Relaxed structures: Ta3NbS10

In Ta3NbS10, every Nb atom was replaced by V or Sb. Each began in the structure of Ta3NbS10, and the atoms and the lattice relaxed within its symmetry.

Ta3VS10 (P4mm), held on the lattice of Ta3NbS10, spin-polarized, relaxed in PBE (GPAW):
{"group": "P4mm", "cell": {"a": 6.51, "c": 11.383}, "sites": [["S", "1a", 0, 0, 0.0056], ["S", "1b", 0.5, 0.5, 0.4979], ["S", "4d", 0.2481, 0.2481, 0.2449], ["S", "4d", 0.2505, 0.2505, 0.7525], ["Ta", "1a", 0, 0, 0.8089], ["Ta", "1b", 0.5, 0.5, 0.2928], ["Ta", "1b", 0.5, 0.5, 0.6997], ["V", "1a", 0, 0, 0.2055]]}
